Relaxed structures: SnSi3

In SnSi3, one Si atom in 21 (next to 3 Si and 1 Sn) was replaced by B, P or Sb. All runs used one cell of 28 atoms, in which the atoms and the lattice relaxed.

B substituting for Si (next to 3 Si and 1 Sn) in SnSi3 (R3m), 1 in 21, relaxed in PBEsol (GPAW):
{"group": "R3", "cell": {"a": 10.487, "c": 19.853}, "sites": [["B", "3a", 0, 0, 0.2429], ["Si", "3a", 0, 0, 0.7583], ["Si", "3a", 0, 0, 0.8754], ["Si", "9b", 0.0444, 0.8149, 0.4236], ["Si", "9b", 0.0506, 0.8132, 0.5417], ["Si", "9b", 0.0539, 0.8085, 0.9086], ["Si", "9b", 0.1402, 0.4207, 0.2445], ["Si", "9b", 0.1447, 0.433, 0.7608], ["Si", "9b", 0.1646, 0.4572, 0.8787], ["Sn", "3a", 0, 0, 0.3594], ["Sn", "9b", 0.0456, 0.8076, 0.0386], ["Sn", "9b", 0.1402, 0.4259, 0.3749]]}

P substituting for Si (next to 3 Si and 1 Sn) in SnSi3 (R3m), 1 in 21, relaxed in PBEsol (GPAW):
{"group": "R3", "cell": {"a": 10.691, "c": 19.749}, "sites": [["P", "3a", 0, 0, 0.7564], ["Si", "3a", 0, 0, 0.1249], ["Si", "3a", 0, 0, 0.2428], ["Si", "9b", 0.0464, 0.2355, 0.9094], ["Si", "9b", 0.0476, 0.2382, 0.7912], ["Si", "9b", 0.0484, 0.2385, 0.4228], ["Si", "9b", 0.1417, 0.7137, 0.7571], ["Si", "9b", 0.1417, 0.7149, 0.2438], ["Si", "9b", 0.1442, 0.7148, 0.1252], ["Sn", "3a", 0, 0, 0.6245], ["Sn", "9b", 0.0455, 0.2373, 0.2915], ["Sn", "9b", 0.1425, 0.7135, 0.6262]]}
